Relaxed structures: Ce2NbVO8

In Ce2NbVO8, every Ce atom was replaced by La, Sm or Lu. Each began in the structure of Ce2NbVO8, and the atoms and the lattice relaxed within its symmetry.

Lu2NbVO8 (I-4), held on the lattice of Ce2NbVO8, relaxed in PBEsol:
{"group": "I-4", "cell": {"a": 5.213, "c": 11.266}, "sites": [["Lu", "2b", 0, 0, 0.5], ["Lu", "2c", 0, 0.5, 0.25], ["Nb", "2a", 0, 0, 0], ["O", "8g", 0.1576, 0.7274, 0.0826], ["O", "8g", 0.1583, 0.2624, 0.6688], ["V", "2d", 0, 0.5, 0.75]]}
